Relaxed structures: VHfNbS6

In VHfNbS6, every Hf atom was replaced by Ti or Sn. Each began in the structure of VHfNbS6, and the atoms and the lattice relaxed within its symmetry.

VTiNbS6 (R3), held on the lattice of VHfNbS6, spin-polarized, relaxed in rev-vdW-DF2 (VASP):
{"group": "R3", "cell": {"a": 5.915, "c": 17.275}, "sites": [["Nb", "3a", 0, 0, 0.3335], ["S", "9b", 0.008, 0.3372, 0.5834], ["S", "9b", 0.0083, 0.6707, 0.75], ["Ti", "3a", 0, 0, 0.6666], ["V", "3a", 0, 0, 0.9999]]}
